Tetragonal CaHfSb from first principles

CaHfSb was built from CaScSb (P4/nmm) by replacing Sc by Hf.

Method
Our DFT code relaxed the cell in r2SCAN, with our DFT code's soft PAW datasets, plane waves to 500 eV, Gaussian smearing of 0.1 eV. A copy was also relaxed with PBEsol (our DFT code).

Computing times, on virtual CPUs of a shared AMD EPYC server
Method | k-points | One run
r2SCAN (our DFT code) | 9×9×5 | 60 s on 1 CPU
PBEsol (our DFT code) | 9×9×5 | 38 s on 1 CPU
rMS-RPBEl (VASP) | 9×9×5 | not given
LAK (VASP) | 9×9×5 | not given
HSE12s (our DFT code) | 7×7×4 | 55 s on 4 CPUs
HSE06 (our DFT code) | 7×7×4 | 83 s on 4 CPUs
One run is the wall time to compute the 6-atom cell from scratch, at fixed geometry with those k-points, plus any analysis of its bands, orbitals and charges, which differs between methods.

The plasma energy is the unscreened one, from the bands' slopes on the Fermi surface, which was sampled on a fine grid of its own, and not on the k-mesh. It is not the plasmon's energy, which is shifted by transitions between bands. Among metals that have been measured, Drude fits to optical data mostly come within 10% of such values for simple and noble metals. They are up to about 40% lower for transition metals and their compounds, and lower still for strongly correlated ones. The mean over directions is a root mean square, and can be far from the value in any one direction: here the values in the basal plane and along c differ by a factor of up to 4.3. Spin-orbit coupling can matter with Hf: in tests on metals with 5d elements, it lowered the plasma energy by 5% typically and 17% at most. The resistivity is only the part that phonons cause in a perfect, ordered crystal, by the Boltzmann equation with harmonic phonons and no thermal expansion. In tests, half of 74 compounds measured 1.1 to 2 times r2SCAN's value, or 1.2 to 2.1 times PBEsol's, in part from their defects. A quarter measured more, carbides often several times as much, and a few about a third less than was computed. Spin-orbit coupling is left out, and can matter with Hf: in tests with Ta, W, Re, Ir and Pt, leaving it out put the resistivity 4 to 36% low. The mean over directions is the inverse of the mean conductivity, and is near a polycrystal's value.

Structure
The crystal is tetragonal (P4/nmm). Its primitive cell in JSON:
{"lattice_angstrom": [[4.3435, 0.0, 0.0], [0.0, 4.3435, 0.0], [0.0, 0.0, 8.3224]], "species": ["Ca", "Ca", "Hf", "Hf", "Sb", "Sb"], "fractional": [[0.5, 0.0, 0.3428], [0.0, 0.5, 0.6572], [0.0, 0.0, 0.0], [0.5, 0.5, 0.0], [0.5, 0.0, 0.743], [0.0, 0.5, 0.257]]}

Properties
Property | r2SCAN | PBEsol
Formation energy (eV/atom) | −0.796 | −0.715
Volume per atom (Å³) | 26.17 | 25.39
Resistivity from phonons at 300 K (mean over directions), in μΩ cm | 25.6 | 23.8
Drude plasma energy (mean over directions), in eV | 2.82 | 2.89

It has no band gap in r2SCAN, and the states at the Fermi level are mainly Hf d. It has none in HSE12s or HSE06 either.

Stability
At 0 K, r2SCAN finds no imaginary vibration in a supercell of 108 atoms.